Relaxed structures: Li6PO5Br

In Li6PO5Br, every Br atom was replaced by Cl or I. Each began in the structure of Li6PO5Br, and the atoms and the lattice relaxed within its symmetry.

Li6PO5I (F-43m), held on the lattice of Li6PO5Br, relaxed in HSE06 (VASP):
{"group": "F-43m", "cell": {"a": 8.275}, "sites": [["I", "4c", 0.25, 0.25, 0.25], ["Li", "24f", 0, 0, 0.2325], ["O", "4a", 0, 0, 0], ["O", "16e", 0.1427, 0.1427, 0.6427], ["P", "4d", 0.25, 0.25, 0.75]]}

Li6PO5I (F-43m), held on the lattice of Li6PO5Br, relaxed in PBEsol (VASP):
{"group": "F-43m", "cell": {"a": 8.272}, "sites": [["I", "4c", 0.25, 0.25, 0.25], ["Li", "24f", 0, 0, 0.2326], ["O", "4a", 0, 0, 0], ["O", "16e", 0.1417, 0.1417, 0.6417], ["P", "4d", 0.25, 0.25, 0.75]]}

Li6PO5I (F-43m), held on the lattice of Li6PO5Br, relaxed in r2SCAN (VASP):
{"group": "F-43m", "cell": {"a": 8.258}, "sites": [["I", "4c", 0.25, 0.25, 0.25], ["Li", "24f", 0, 0, 0.2327], ["O", "4a", 0, 0, 0], ["O", "16e", 0.1423, 0.1423, 0.6423], ["P", "4d", 0.25, 0.25, 0.75]]}
